Relaxed structures from a DFT study of interstitial Mo in Y2O3 (Ia-3)

They can include metastable forms and reference structures, such as a clean host or a free molecule. Learned potentials proposed many of the starting structures, and made any amorphous part.

A periodic cell (MoO96Y64, charge +5, atomic moments summing to 0.9 μB), relaxed in r2SCAN:
161
Lattice="-10.6087 -10.6087 0 -10.6087 0 -10.6087 0 -10.6087 -10.6087" pbc="T T T"
Y -15.92 -15.922 -21.198
Y -10.579 -10.59 -21.168
O -12.103 -11.971 -20.187
O -14.882 -14.421 -19.826
O -17.294 -16.956 -19.703
Y -13.628 -15.892 -18.579
Y -12.931 -10.597 -18.557
Y -15.914 -13.247 -18.215
Y -10.615 -7.939 -18.226
O -17.31 -14.857 -17.398
O -14.553 -11.642 -17.406
O -9.222 -9.527 -17.408
O -14.886 -17.389 -17.284
O -11.658 -12.081 -17.295
O -16.962 -19.764 -17.22
O -19.71 -17.259 -16.956
O -14.43 -14.534 -16.951
O -12.097 -9.206 -16.963
Y -13.262 -18.01 -15.914
Y -15.936 -15.883 -15.916
Y -10.586 -15.884 -15.91
Y -18.531 -13.624 -15.916
Y -13.261 -12.909 -15.913
Y -10.614 -10.591 -15.924
Y -7.999 -8.246 -15.898
Y -10.561 -5.358 -15.89
Y -5.674 -10.671 -15.808
O -14.302 -19.935 -14.972
O -12.092 -14.535 -14.877
O -9.068 -11.961 -14.884
O -14.424 -9.206 -14.863
O -17.404 -17.276 -14.848
O -11.637 -17.392 -14.544
O -16.953 -14.415 -14.532
O -14.864 -12.081 -14.531
O -9.559 -9.096 -14.528
O -11.657 -6.787 -14.519
O -14.531 -16.985 -14.414
O -19.815 -14.878 -14.387
O -9.212 -14.858 -14.429
O -11.968 -11.642 -14.42
O -6.689 -9.508 -14.338
Y -15.956 -18.488 -13.558
Y -10.607 -13.248 -13.612
Y -13.59 -10.598 -13.269
Y -18.208 -15.899 -13.233
Y -12.893 -15.892 -13.248
Y -8.33 -10.6 -13.235
Y -12.925 -5.348 -13.201
Y -10.596 -18.567 -12.936
Y -5.318 -13.306 -12.882
Y -15.904 -13.248 -12.926
Y -3.019 -10.609 -12.938
Y -10.604 -7.946 -12.911
O -11.971 -20.197 -12.065
O -9.227 -16.957 -12.124
O -14.531 -14.874 -12.12
O -17.297 -11.651 -12.11
O -6.66 -11.652 -12.14
O -11.978 -9.552 -12.079
O -9.227 -6.334 -12.091
O -11.64 -14.421 -12.001
O -20.174 -12.09 -11.98
O -9.553 -12.092 -11.982
O -14.87 -9.091 -11.998
O -4.25 -9.108 -12.011
O -6.339 -6.795 -11.984
O -11.646 -3.807 -11.968
O -12.077 -17.305 -11.667
O -6.778 -14.509 -11.665
O -17.401 -14.525 -11.644
O -14.418 -11.97 -11.639
O -3.852 -12.023 -11.598
O -9.112 -9.221 -11.639
O -12.103 -6.676 -11.633
Y -13.268 -13.625 -10.659
Y -15.943 -10.589 -10.659
Y -10.561 -10.6 -10.652
Y -13.286 -8.263 -10.652
Y -7.956 -18.209 -10.61
Y -15.916 -15.901 -10.617
Y -10.601 -15.922 -10.629
Y -18.564 -12.918 -10.608
Y -7.956 -12.915 -10.609
Y -5.352 -10.6 -10.567
Y -2.626 -8.263 -10.566
Y -7.956 -7.598 -10.609
Y -10.605 -5.293 -10.599
Y -13.253 -3.016 -10.559
O -9.134 -14.509 -9.553
O -12.06 -12.024 -9.62
O -6.801 -9.221 -9.578
O -14.444 -6.696 -9.552
O -3.81 -6.675 -9.585
O -9.12 -3.918 -9.573
O -17.413 -9.216 -9.546
O -9.561 -17.386 -9.234
O -14.874 -14.414 -9.249
O -16.953 -12.088 -9.238
O -6.36 -12.092 -9.237
O -14.551 -9.588 -9.153
O -11.662 -9.11 -9.208
O -1.042 -9.092 -9.22
O -9.573 -6.797 -9.233
O -11.99 -14.865 -9.131
O -9.252 -11.652 -9.079
O -3.934 -9.552 -9.139
O -6.685 -6.335 -9.126
O -11.99 -4.266 -9.098
O -9.224 -1.042 -9.107
Y -10.593 -13.306 -8.337
Y -12.895 -10.61 -8.283
Y -15.925 -7.958 -8.282
Y -5.308 -7.946 -8.307
Y -10.617 -2.639 -8.291
Y -8.299 -15.906 -7.968
Y -18.252 -10.583 -7.99
Y -7.583 -10.6 -7.983
Y -8.312 -5.291 -7.984
Y -2.986 -5.348 -8.017
Y -10.567 -7.88 -7.66
Y -5.429 -2.749 -7.703
O -9.226 -9.509 -6.879
O -11.991 -6.376 -6.805
O -1.374 -6.295 -6.775
O -6.705 -4.267 -6.831
O -6.355 -9.096 -6.689
O -4.255 -6.788 -6.699
O -9.568 -3.808 -6.685
O -9.632 -14.358 -6.645
O -14.457 -11.212 -6.598
O -11.943 -11.983 -6.537
O -3.894 -3.929 -6.455
O -9.118 -6.668 -6.37
O -6.793 -1.424 -6.398
O -6.845 -11.961 -6.333
O -12.227 -9.326 -6.253
Y -10.241 -10.672 -5.408
Mo -13.263 -10.618 -5.308
Y -5.298 -10.59 -5.294
Y -7.914 -8.247 -5.319
Y -2.652 -7.607 -5.305
Y -5.351 -5.358 -5.328
Y -7.991 -3.015 -5.302
Y -2.653 -2.755 -5.303
O -6.81 -6.651 -4.263
O -9.122 -12.034 -4.211
O -1.408 -3.927 -4.152
O -3.973 -1.378 -4.07
O -12.069 -11.2 -4.014
O -9.559 -9.156 -3.998
O -6.281 -3.75 -3.964
O -6.69 -9.527 -3.81
O -3.929 -6.295 -3.834
Y -5.298 -7.939 -2.992
Y -10.481 -13.363 -2.903
Y -8.27 -10.584 -2.619
Y -7.614 -5.297 -2.642
O -3.922 -4.257 -1.48
O -6.351 -6.777 -1.376
O -9.108 -9.217 -1.063

A periodic cell (MoO96Y64, charge +5, atomic moments summing to 0.9 μB), relaxed in r2SCAN:
161
Lattice="-10.6087 -10.6087 0 -10.6087 0 -10.6087 0 -10.6087 -10.6087" pbc="T T T"
Y -10.604 -10.604 -21.209
O -12.079 -11.981 -20.174
O -14.867 -14.444 -19.849
O -17.291 -16.931 -19.704
Y -13.602 -15.908 -18.566
Y -12.926 -10.604 -18.567
Y -15.919 -13.262 -18.233
Y -10.603 -7.964 -18.23
O -17.301 -14.863 -17.388
O -14.544 -11.654 -17.385
O -9.212 -9.565 -17.419
O -16.947 -19.726 -17.298
O -14.886 -17.407 -17.286
O -11.65 -12.099 -17.292
O -19.724 -17.289 -16.955
O -14.424 -14.538 -16.958
O -12.084 -9.221 -16.969
Y -13.268 -18.18 -15.89
Y -15.918 -15.903 -15.915
Y -18.562 -13.603 -15.913
Y -13.259 -12.921 -15.921
Y -15.924 -10.622 -15.91
Y -10.61 -10.604 -15.929
Y -5.34 -10.569 -15.891
Y -7.968 -8.285 -15.905
Y -10.588 -5.326 -15.895
O -14.43 -19.85 -14.916
O -17.41 -17.296 -14.86
O -12.096 -14.534 -14.882
O -9.104 -11.983 -14.876
O -14.395 -9.232 -14.882
O -11.639 -17.409 -14.529
O -16.96 -14.42 -14.515
O -9.552 -9.114 -14.536
O -11.651 -6.798 -14.544
O -14.54 -16.952 -14.402
O -19.846 -14.876 -14.422
O -9.221 -14.883 -14.43
O -14.842 -12.089 -14.43
O -11.985 -11.637 -14.417
O -6.674 -9.59 -14.443
Y -10.578 -13.252 -13.661
Y -15.906 -18.579 -13.619
Y -12.878 -15.964 -13.318
Y -18.25 -15.932 -13.281
Y -13.576 -10.555 -13.328
Y -8.303 -10.617 -13.266
Y -2.984 -10.608 -13.273
Y -12.927 -5.303 -13.268
Y -10.601 -18.575 -12.92
Y -15.952 -13.307 -12.935
Y -5.309 -13.26 -12.938
Y -10.599 -7.947 -12.946
O -17.373 -11.724 -12.189
O -11.968 -20.181 -12.106
O -9.218 -16.972 -12.109
O -14.487 -14.834 -12.067
O -11.503 -14.51 -12.083
O -6.699 -11.661 -12.109
O -11.989 -9.569 -12.097
O -9.231 -6.366 -12.108
O -20.193 -12.134 -11.986
O -9.623 -12.088 -11.975
O -14.842 -9.072 -12.038
O -4.249 -9.106 -12.001
O -6.337 -6.805 -11.991
O -11.664 -3.832 -12.002
O -12.089 -17.29 -11.655
O -6.803 -14.547 -11.654
O -3.817 -11.983 -11.693
O -12.114 -6.7 -11.661
O -17.385 -14.555 -11.637
O -9.138 -9.242 -11.634
O -14.573 -11.913 -11.35
Y -16.354 -10.238 -11.04
Y -13.022 -13.776 -10.826
Y -18.63 -12.957 -10.664
Y -13.223 -8.276 -10.662
Y -5.346 -5.396 -10.699
Y -7.995 -18.162 -10.609
Y -10.55 -15.97 -10.618
Y -7.97 -12.927 -10.616
Y -10.579 -10.557 -10.645
Y -5.31 -10.604 -10.615
Y -2.643 -8.289 -10.613
Y -7.969 -7.623 -10.601
Y -10.622 -5.303 -10.618
Y -13.261 -2.987 -10.618
O -6.805 -9.219 -9.554
O -3.788 -6.553 -9.563
O -9.114 -3.934 -9.588
O -9.134 -14.532 -9.543
O -12.568 -11.947 -9.54
O -17.44 -9.158 -9.534
O -14.444 -6.798 -9.537
Mo -14.623 -11.845 -9.384
O -16.647 -11.936 -9.303
O -14.602 -9.961 -9.281
O -9.559 -17.397 -9.218
O -12.005 -14.847 -9.195
O -14.713 -13.767 -9.201
O -6.389 -12.1 -9.235
O -11.708 -9.121 -9.194
O -1.033 -9.111 -9.239
O -9.571 -6.814 -9.238
O -9.351 -11.656 -9.1
O -3.928 -9.522 -9.121
O -6.666 -6.305 -9.143
O -11.986 -4.265 -9.124
O -9.124 -1.074 -9.14
Y -10.589 -13.31 -8.261
Y -15.984 -7.866 -8.267
Y -5.305 -7.949 -8.289
Y -10.614 -2.655 -8.302
Y -7.628 -10.609 -7.954
Y -8.336 -5.326 -7.972
Y -8.298 -15.901 -7.935
Y -18.23 -10.564 -7.934
Y -2.939 -5.317 -7.909
Y -12.703 -10.466 -7.741
Y -10.569 -7.906 -7.584
Y -5.482 -2.769 -7.401
O -14.553 -11.669 -7.215
O -9.238 -9.566 -6.793
O -11.992 -6.343 -6.793
O -1.37 -6.318 -6.822
O -9.592 -14.407 -6.681
O -11.644 -12.058 -6.691
O -6.341 -9.114 -6.667
O -4.23 -6.778 -6.696
O -6.749 -4.354 -6.75
O -9.573 -3.821 -6.694
O -3.87 -3.907 -6.383
O -6.813 -1.391 -6.362
O -6.805 -11.983 -6.339
O -9.112 -6.69 -6.345
O -12.026 -9.158 -6.22
Y -13.227 -12.956 -5.302
Y -7.949 -8.299 -5.303
Y -2.633 -7.62 -5.319
Y -10.611 -5.302 -5.316
Y -5.311 -5.348 -5.277
Y -8.012 -3.027 -5.268
Y -10.557 -10.604 -5.249
O -9.134 -12.009 -4.266
O -6.794 -6.689 -4.261
O -1.515 -3.932 -4.299
O -4.259 -1.51 -4.043
O -9.553 -9.115 -3.921
O -6.347 -3.817 -3.943
O -11.995 -11.676 -3.833
O -3.913 -6.344 -3.837
O -6.663 -9.578 -3.743
Y -5.295 -7.907 -3.055
Y -10.628 -13.284 -2.996
Y -8.366 -10.626 -2.707
Y -7.61 -5.307 -2.656
O -3.934 -4.266 -1.506
O -6.333 -6.848 -1.367
O -9.04 -9.257 -1.031
Y -5.295 -5.298 -0.018

A periodic cell (MoO48Y32, charge +6), relaxed in HSE06:
81
Lattice="0 0 -10.6087 0 10.6087 0 10.6087 0 0" pbc="T T T"
Y 7.91 7.555 -10.587
O 6.783 3.936 -9.55
O 3.203 1.381 -9.477
O 1.488 6.699 -9.524
O 9.079 9.151 -9.506
Mo 1.256 1.256 -9.358
O 9.966 1.299 -9.309
O 1.306 9.965 -9.314
O 1.14 3.199 -9.234
O 3.91 4.254 -9.179
O 6.351 6.807 -9.214
O 4.239 9.157 -9.199
O 6.699 1.091 -9.125
O 9.256 6.283 -9.106
Y 5.344 2.723 -8.238
Y 10.54 7.85 -8.242
Y 2.377 5.345 -7.893
Y 7.575 5.331 -7.939
Y 8.286 10.555 -7.905
Y 3.215 10.428 -7.745
Y 5.363 7.914 -7.575
O 1.383 1.14 -7.415
Y 10.429 2.869 -7.401
O 3.932 6.323 -6.8
O 6.715 9.568 -6.793
O 4.254 1.435 -6.704
O 6.324 3.814 -6.682
O 9.146 4.39 -6.691
O 1.065 6.782 -6.679
O 9.586 9.132 -6.653
O 9.157 1.415 -6.377
O 1.435 3.911 -6.362
O 6.797 6.698 -6.334
O 3.923 9.145 -6.224
Y 2.721 2.377 -5.271
Y 7.915 3.038 -5.25
Y 5.331 5.332 -5.283
Y 2.675 7.575 -5.283
Y 7.954 8.277 -5.283
Y 5.371 10.606 -5.261
Y 10.607 5.353 -5.242
Y 10.521 10.58 -5.209
O 6.808 1.4 -4.264
O 3.814 3.932 -4.292
O 1.507 9.256 -4.331
O 9.127 6.699 -4.229
O 1.09 1.49 -3.916
O 9.569 3.822 -3.899
O 4.28 6.797 -3.916
O 6.385 9.127 -3.915
O 3.935 1.065 -3.832
O 6.698 4.281 -3.818
O 1.401 6.35 -3.806
O 9.263 9.602 -3.751
Y 0.028 7.91 -3.059
Y 5.332 2.676 -3.04
Y 2.371 10.541 -2.763
Y 7.554 0.027 -2.703
Y 8.277 5.33 -2.66
Y 3.04 5.363 -2.698
Y 10.555 2.71 -2.328
Y 5.331 7.954 -2.337
O 9.151 1.108 -1.536
O 4.393 3.923 -1.47
O 1.415 4.238 -1.457
O 6.699 6.385 -1.487
O 1.108 9.078 -1.463
O 3.96 9.587 -1.483
O 6.282 1.508 -1.359
O 9.601 6.864 -1.352
O 9.132 3.96 -1.027
O 3.822 6.716 -1.045
O 6.863 9.263 -1.012
O 1.3 1.307 -0.649
Y 10.178 10.178 -0.437
Y 2.873 3.215 -0.189
Y 7.848 2.371 -0.075
Y 10.58 5.406 -0.094
Y 2.709 8.286 -0.058
Y 5.352 5.371 -0.008
Y 5.403 10.523 -0.035

A periodic cell (MoO48Y32, charge +5, net moment 1 μB), relaxed in HSE06:
81
Lattice="0 0 -10.6087 0 10.6087 0 10.6087 0 0" pbc="T T T"
Y 2.61 3.016 -10.602
O 1.486 6.649 -9.561
O 3.794 1.435 -9.534
O 6.797 3.886 -9.536
O 8.64 9.223 -9.521
Mo 6.612 9.329 -9.372
O 6.63 0.585 -9.281
O 4.585 9.251 -9.294
O 9.535 1.445 -9.201
O 1.06 3.779 -9.22
O 9.223 6.322 -9.196
O 6.51 7.428 -9.202
O 3.956 4.295 -9.12
O 1.392 9.502 -9.128
Y 5.24 2.73 -8.257
Y 0.036 7.873 -8.263
Y 3.006 0.015 -7.929
Y 2.29 5.267 -7.947
Y 7.679 5.25 -7.904
Y 8.528 0.099 -7.745
Y 0.059 2.658 -7.587
Y 5.144 7.811 -7.4
O 6.686 9.496 -7.229
O 1.417 1.014 -6.802
O 9.237 4.259 -6.811
O 4.287 1.464 -6.675
O 6.372 3.796 -6.689
O 3.862 6.239 -6.717
O 1.022 6.766 -6.695
O 9.599 9.129 -6.689
O 6.747 6.663 -6.372
O 1.5 3.89 -6.348
O 3.815 9.188 -6.345
O 9.227 1.425 -6.24
Y 5.264 -0.001 -5.266
Y 2.658 2.296 -5.294
Y 7.981 2.994 -5.295
Y 5.304 5.241 -5.268
Y 0.025 5.256 -5.297
Y 2.612 7.551 -5.259
Y 8.005 8.23 -5.3
Y 0.07 10.589 -5.266
O 6.821 1.33 -4.312
O 9.114 6.654 -4.305
O 1.491 9.181 -4.259
O 3.827 3.885 -4.245
O 1.084 1.458 -3.92
O 9.584 3.783 -3.928
O 4.269 6.758 -3.905
O 6.387 9.089 -3.921
O 3.963 0.979 -3.782
O 6.704 4.229 -3.821
O 1.391 6.303 -3.829
O 9.236 9.524 -3.829
Y 5.329 2.657 -3.066
Y 0.022 7.909 -3.043
Y 7.662 0.019 -2.735
Y 8.344 5.221 -2.712
Y 2.978 5.254 -2.673
Y 2.255 10.556 -2.708
Y 0.028 2.624 -2.341
Y 5.269 7.88 -2.324
O 3.84 9.467 -1.569
O 9.257 1.003 -1.491
O 1.4 4.195 -1.498
O 6.733 6.336 -1.454
O 9.698 6.65 -1.481
O 6.387 1.501 -1.442
O 4.294 3.739 -1.371
O 0.985 9.071 -1.358
O 9.129 3.864 -1.054
O 1.539 1.313 -1.014
O 3.838 6.621 -1.031
O 6.65 9.262 -0.724
Y 4.897 0.316 -0.407
Y 8.196 7.406 -0.206
Y 8.016 2.293 -0.061
Y 5.279 5.179 -0.105
Y 2.583 8.222 -0.056
Y 0.058 0.029 -0.029
Y 0.056 5.213 -0.017

A periodic cell (MoO48Y32, charge +4, net moment 2 μB), relaxed in HSE06:
81
Lattice="0 0 -10.6087 0 10.6087 0 10.6087 0 0" pbc="T T T"
O 3.819 1.389 -9.58
O 6.777 3.949 -9.63
O 1.527 6.666 -9.546
O 4.185 9.118 -9.267
O 8.781 9.152 -9.336
O 9.545 1.489 -9.236
O 1.069 3.8 -9.223
O 3.945 4.29 -9.153
O 6.579 7.071 -9.173
O 6.661 1.114 -9.121
O 1.339 9.605 -9.146
O 9.191 6.557 -8.884
Y 5.26 2.666 -8.322
Y 0.282 7.934 -8.249
Y 2.979 0.048 -7.984
Y 7.691 5.03 -7.986
Mo 7.966 7.95 -7.963
Y 8.242 0.262 -7.94
Y 2.344 5.244 -7.942
Y 5.041 7.967 -7.678
Y 0.064 2.626 -7.605
O 6.741 9.343 -7.043
O 1.378 1.003 -6.773
O 9.272 4.178 -6.805
O 3.984 6.296 -6.78
O 9.353 8.831 -6.754
O 4.254 1.492 -6.703
O 6.386 3.804 -6.691
O 1.138 6.783 -6.66
O 7.152 6.749 -6.591
O 3.797 9.235 -6.381
O 9.155 1.344 -6.297
O 1.504 3.903 -6.347
Y 5.25 0.026 -5.295
Y 2.654 2.296 -5.301
Y 7.985 2.976 -5.264
Y 5.29 5.224 -5.274
Y 0.023 5.284 -5.297
Y 2.683 7.593 -5.255
Y 0.045 0.014 -5.246
Y 7.957 8.261 -5.036
O 6.778 1.365 -4.306
O 3.847 3.914 -4.282
O 1.507 9.211 -4.253
O 9.125 6.654 -4.195
O 6.301 9.144 -3.954
O 1.04 1.461 -3.926
O 9.582 3.808 -3.918
O 4.31 6.76 -3.942
O 3.931 1.024 -3.843
O 6.704 4.24 -3.818
O 1.405 6.335 -3.82
O 9.247 9.541 -3.804
Y 5.306 2.637 -3.006
Y 0.059 7.931 -2.988
Y 2.315 0.002 -2.654
Y 7.606 0.05 -2.672
Y 3.009 5.29 -2.663
Y 8.325 5.243 -2.646
Y 0.017 2.655 -2.312
Y 5.264 7.97 -2.33
O 9.228 1.053 -1.5
O 1.392 4.267 -1.474
O 6.685 6.36 -1.514
O 3.918 9.566 -1.498
O 6.35 1.484 -1.4
O 4.283 3.831 -1.392
O 9.631 6.757 -1.364
O 1.013 9.141 -1.376
O 3.816 6.69 -1.065
O 6.807 9.247 -1.123
O 1.476 1.378 -1.036
O 9.154 3.928 -1.012
Y 7.975 7.64 -0.282
Y 7.947 2.317 -0.054
Y 5.277 5.278 -0.072
Y 2.64 8.308 -0.063
Y 5.3 0.008 -0.02
Y 0.033 0.068 -0.044
Y 2.669 2.996 -0.017
Y 0.073 5.266 -0.023

A periodic cell (MoO48Y32, charge +3, net moment 3 μB), relaxed in HSE06:
81
Lattice="0 0 -10.6087 0 10.6087 0 10.6087 0 0" pbc="T T T"
O 3.822 1.386 -9.579
O 6.776 3.928 -9.615
O 1.52 6.675 -9.555
O 8.959 9.171 -9.385
O 4.217 9.108 -9.257
O 9.558 1.505 -9.239
O 1.063 3.809 -9.225
O 6.544 6.956 -9.184
O 1.379 9.602 -9.154
O 6.672 1.09 -9.121
O 3.942 4.287 -9.143
O 9.187 6.528 -8.957
Y 5.267 2.655 -8.323
Y 0.239 7.963 -8.278
Y 2.995 0.034 -7.98
Y 8.282 0.223 -7.951
Y 7.651 5.069 -7.976
Mo 7.966 7.95 -7.963
Y 2.328 5.258 -7.946
Y 0.056 2.637 -7.604
Y 5.085 7.938 -7.649
O 6.746 9.373 -6.97
O 1.381 1.006 -6.783
O 9.26 4.202 -6.805
O 3.944 6.299 -6.773
O 4.26 1.483 -6.702
O 6.374 3.787 -6.687
O 1.106 6.793 -6.669
O 9.387 8.944 -6.742
O 6.973 6.73 -6.541
O 3.803 9.226 -6.372
O 9.156 1.364 -6.311
O 1.501 3.906 -6.347
Y 5.275 0.013 -5.309
Y 2.658 2.293 -5.303
Y 7.983 2.98 -5.271
Y 0.017 5.291 -5.304
Y 5.311 5.259 -5.292
Y 2.67 7.591 -5.264
Y 0.028 10.606 -5.272
Y 7.953 8.266 -5.081
O 6.786 1.366 -4.3
O 3.847 3.918 -4.283
O 1.499 9.213 -4.258
O 9.124 6.656 -4.215
O 1.038 1.46 -3.931
O 9.583 3.807 -3.919
O 4.303 6.771 -3.94
O 6.314 9.141 -3.941
O 3.934 1.022 -3.845
O 6.704 4.246 -3.822
O 1.402 6.334 -3.82
O 9.242 9.542 -3.801
Y 5.306 2.643 -3.012
Y 0.05 7.934 -2.992
Y 2.309 0.002 -2.656
Y 7.607 0.041 -2.668
Y 3.015 5.29 -2.662
Y 8.325 5.251 -2.65
Y 0.017 2.649 -2.306
Y 5.274 7.967 -2.325
O 9.228 1.047 -1.496
O 1.389 4.27 -1.473
O 6.69 6.359 -1.517
O 3.922 9.567 -1.498
O 6.349 1.485 -1.399
O 4.286 3.832 -1.387
O 9.618 6.76 -1.377
O 1.021 9.13 -1.378
O 3.824 6.689 -1.06
O 6.808 9.245 -1.103
O 1.475 1.374 -1.034
O 9.146 3.926 -1.018
Y 7.979 7.635 -0.237
Y 2.653 8.31 -0.054
Y 0.012 0.033 -0.025
Y 5.306 0.001 -0.013
Y 7.949 2.313 -0.047
Y 2.665 2.999 -0.015
Y 0.049 5.28 -0.009
Y 5.295 5.295 -0.046

A periodic cell (MoO48Y32, charge +2, net moment 2 μB), relaxed in HSE06:
81
Lattice="0 0 -10.6087 0 10.6087 0 10.6087 0 0" pbc="T T T"
O 3.825 1.389 -9.58
O 6.781 3.929 -9.603
O 1.532 6.671 -9.562
O 9.04 9.172 -9.44
O 4.229 9.115 -9.25
O 9.564 1.5 -9.239
O 1.06 3.811 -9.227
O 6.512 6.914 -9.2
O 6.673 1.075 -9.122
O 3.945 4.286 -9.14
O 1.388 9.59 -9.15
O 9.21 6.491 -9.045
Y 5.284 2.659 -8.316
Y 0.197 7.951 -8.297
Y 2.996 0.031 -7.981
Y 8.279 0.141 -7.958
Y 7.653 5.151 -7.969
Mo 7.966 7.951 -7.963
Y 2.327 5.261 -7.946
Y 0.039 2.634 -7.61
Y 5.126 7.949 -7.631
O 6.722 9.41 -6.882
O 1.378 1.006 -6.787
O 9.259 4.217 -6.805
O 3.936 6.311 -6.777
O 4.262 1.481 -6.699
O 6.368 3.792 -6.687
O 1.094 6.785 -6.676
O 9.421 8.988 -6.727
O 6.892 6.729 -6.486
O 3.791 9.229 -6.366
O 9.15 1.363 -6.324
O 1.498 3.904 -6.347
Y 5.29 0.002 -5.316
Y 2.657 2.292 -5.308
Y 7.978 2.978 -5.292
Y 0.013 5.291 -5.31
Y 5.321 5.275 -5.307
Y 2.663 7.591 -5.272
Y 0.012 10.596 -5.286
Y 7.941 8.273 -5.105
O 6.788 1.369 -4.294
O 3.843 3.919 -4.28
O 1.493 9.211 -4.263
O 9.119 6.656 -4.23
O 1.036 1.459 -3.931
O 9.581 3.801 -3.925
O 4.298 6.781 -3.937
O 6.319 9.147 -3.919
O 3.931 1.025 -3.84
O 6.703 4.248 -3.828
O 1.399 6.332 -3.822
O 9.235 9.545 -3.795
Y 5.31 2.645 -3.014
Y 0.042 7.933 -3.001
Y 7.606 0.042 -2.66
Y 3.016 5.296 -2.661
Y 8.326 5.251 -2.658
Y 2.306 10.604 -2.657
Y 0.013 2.647 -2.303
Y 5.282 7.969 -2.317
O 9.229 1.044 -1.489
O 1.392 4.267 -1.478
O 6.696 6.356 -1.524
O 3.924 9.569 -1.496
O 6.351 1.492 -1.392
O 4.287 3.834 -1.386
O 9.614 6.754 -1.4
O 1.025 9.119 -1.381
O 3.831 6.69 -1.057
O 6.812 9.245 -1.088
O 1.481 1.372 -1.038
O 9.143 3.923 -1.024
Y 7.992 7.628 -0.214
Y 0.002 0.017 -0.011
Y 5.31 0.001 -0.007
Y 7.955 2.314 -0.025
Y 2.665 3 -0.01
Y 0.033 5.29 -0.002
Y 5.311 5.306 -0.03
Y 2.66 8.31 -0.046

A periodic cell (MoO48Y32, charge +1, net moment 1 μB), relaxed in HSE06:
81
Lattice="0 0 -10.6087 0 10.6087 0 10.6087 0 0" pbc="T T T"
Y 0.017 5.305 -10.604
O 3.822 1.383 -9.578
O 6.778 3.909 -9.603
O 1.527 6.672 -9.566
O 9.082 9.196 -9.467
O 4.241 9.115 -9.253
O 9.57 1.512 -9.242
O 1.057 3.815 -9.227
O 6.463 6.834 -9.21
O 6.676 1.068 -9.127
O 3.938 4.276 -9.135
O 9.212 6.447 -9.079
O 1.398 9.59 -9.15
Y 5.285 2.651 -8.319
Y 0.142 7.958 -8.292
Y 2.999 0.016 -7.975
Y 8.296 0.127 -7.956
Y 7.636 5.165 -7.972
Y 2.324 5.277 -7.951
Mo 7.966 7.951 -7.963
Y 0.038 2.641 -7.607
Y 5.181 7.942 -7.634
O 1.385 1.016 -6.792
O 9.256 4.224 -6.8
O 3.925 6.311 -6.777
O 6.72 9.455 -6.848
O 4.266 1.478 -6.699
O 6.363 3.779 -6.684
O 1.082 6.786 -6.673
O 9.469 9.067 -6.717
O 6.851 6.704 -6.46
O 3.796 9.229 -6.361
O 9.154 1.383 -6.324
O 1.501 3.909 -6.348
Y 2.66 2.291 -5.31
Y 7.979 2.984 -5.29
Y 0.01 5.296 -5.31
Y 5.326 5.29 -5.318
Y 2.666 7.594 -5.285
Y 0.003 10.59 -5.301
Y 5.306 10.596 -5.323
Y 7.958 8.281 -5.177
O 6.795 1.37 -4.288
O 3.842 3.917 -4.277
O 1.495 9.214 -4.264
O 9.13 6.66 -4.239
O 1.043 1.467 -3.93
O 9.58 3.807 -3.921
O 4.291 6.78 -3.935
O 6.326 9.138 -3.922
O 3.933 1.027 -3.838
O 6.702 4.251 -3.827
O 1.399 6.336 -3.82
O 9.244 9.554 -3.792
Y 5.313 2.644 -3.014
Y 0.03 7.939 -2.998
Y 7.609 0.02 -2.664
Y 3.015 5.297 -2.661
Y 8.323 5.272 -2.654
Y 2.306 10.603 -2.658
Y 0.01 2.647 -2.304
Y 5.294 7.963 -2.32
O 9.23 1.041 -1.491
O 1.39 4.265 -1.48
O 6.687 6.347 -1.526
O 3.924 9.565 -1.498
O 6.352 1.486 -1.395
O 4.28 3.826 -1.388
O 9.606 6.763 -1.397
O 1.032 9.12 -1.382
O 3.829 6.687 -1.055
O 6.802 9.241 -1.08
O 1.482 1.375 -1.041
O 9.136 3.923 -1.03
Y 7.974 7.62 -0.141
Y 10.607 0.002 0
Y 7.955 2.308 -0.027
Y 2.662 3.001 -0.008
Y 5.32 5.312 -0.015
Y 2.657 8.307 -0.033
Y 5.313 10.604 -0.008

A periodic cell (MoO48Y32), relaxed in HSE06:
81
Lattice="0 0 -10.6087 0 10.6087 0 10.6087 0 0" pbc="T T T"
Y 5.319 5.314 -10.602
Y 10.601 5.319 -10.597
Y 5.314 10.597 -10.597
Y 10.598 10.601 -10.593
O 3.813 1.389 -9.569
O 6.78 3.907 -9.591
O 1.513 6.67 -9.561
O 9.132 9.199 -9.489
O 9.562 1.512 -9.242
O 1.043 3.814 -9.224
O 6.423 6.78 -9.2
O 4.218 9.127 -9.25
O 6.662 1.085 -9.128
O 3.926 4.271 -9.125
O 9.199 6.423 -9.131
O 1.395 9.591 -9.132
Y 5.287 2.66 -8.311
Y 0.091 7.94 -8.271
Y 2.99 0.019 -7.966
Y 8.272 0.091 -7.971
Mo 7.955 7.956 -7.957
Y 7.64 5.211 -7.941
Y 2.313 5.282 -7.946
Y 0.016 2.641 -7.602
Y 5.212 7.97 -7.64
O 1.377 1.031 -6.786
O 9.25 4.217 -6.784
O 3.908 6.32 -6.78
O 6.713 9.489 -6.781
O 4.261 1.488 -6.688
O 6.351 3.789 -6.671
O 1.086 6.784 -6.662
O 9.488 9.131 -6.713
O 6.781 6.712 -6.423
O 3.791 9.241 -6.351
O 9.132 1.395 -6.321
O 1.491 3.912 -6.342
Y 2.653 2.295 -5.3
Y 7.966 2.99 -5.283
Y 5.316 5.31 -5.32
Y 10.597 5.314 -5.315
Y 2.661 7.601 -5.287
Y 5.31 10.592 -5.314
Y 10.593 10.596 -5.311
Y 7.971 8.271 -5.212
O 6.787 1.377 -4.271
O 3.824 3.924 -4.268
O 1.489 9.223 -4.261
O 9.129 6.662 -4.217
O 1.035 1.479 -3.924
O 9.57 3.812 -3.913
O 4.272 6.786 -3.926
O 6.322 9.131 -3.908
O 3.925 1.034 -3.823
O 6.688 4.26 -3.814
O 1.39 6.342 -3.813
O 9.242 9.56 -3.79
Y 5.301 2.653 -3.007
Y 0.02 7.946 -2.991
Y 2.296 0.003 -2.653
Y 7.602 0.015 -2.661
Y 3.008 5.299 -2.65
Y 8.31 5.287 -2.642
Y 0.003 2.65 -2.296
Y 5.283 7.965 -2.313
O 9.224 1.042 -1.489
O 1.379 4.268 -1.48
O 6.67 6.351 -1.513
O 3.913 9.569 -1.49
O 6.343 1.49 -1.39
O 4.268 3.823 -1.379
O 9.591 6.779 -1.395
O 1.032 9.124 -1.377
O 6.784 9.249 -1.086
O 1.48 1.379 -1.035
O 9.125 3.925 -1.032
O 3.814 6.687 -1.042
Y 7.942 7.639 -0.091
Y 7.947 2.312 -0.019
Y 2.65 3.007 -0.003
Y 2.642 8.31 -0.016
